Relaxed structures: Co3GaAl3

In Co3GaAl3, a fraction x of the Al atoms was replaced by In. Every composition used one cell of 7 atoms with 3 of these sites, and the atoms and the lattice relaxed.

Co3GaAl3 (R-3m), spin-polarized, relaxed in PBEsol (GPAW):
{"group": "R-3m", "cell": {"a": 7.975, "c": 4.894}, "sites": [["Al", "9e", 0, 0.5, 0], ["Co", "9d", 0, 0.5, 0.5], ["Ga", "3a", 0, 0, 0]]}

Co3GaAlIn2 (C2/m), spin-polarized, relaxed in PBEsol (GPAW):
{"group": "C2/m", "cell": {"a": 5.931, "b": 8.161, "c": 5.174, "beta": 124.84}, "sites": [["Al", "2b", 0, 0.5, 0], ["Co", "2c", 0, 0, 0.5], ["Co", "4e", 0.25, 0.25, 0], ["Ga", "2a", 0, 0, 0], ["In", "4f", 0.25, 0.25, 0.5]]}

Co3GaIn3 (R-3m), spin-polarized, relaxed in PBEsol (GPAW):
{"group": "R-3m", "cell": {"a": 8.426, "c": 5.309}, "sites": [["Co", "9d", 0, 0.5, 0.5], ["Ga", "3a", 0, 0, 0], ["In", "9e", 0, 0.5, 0]]}
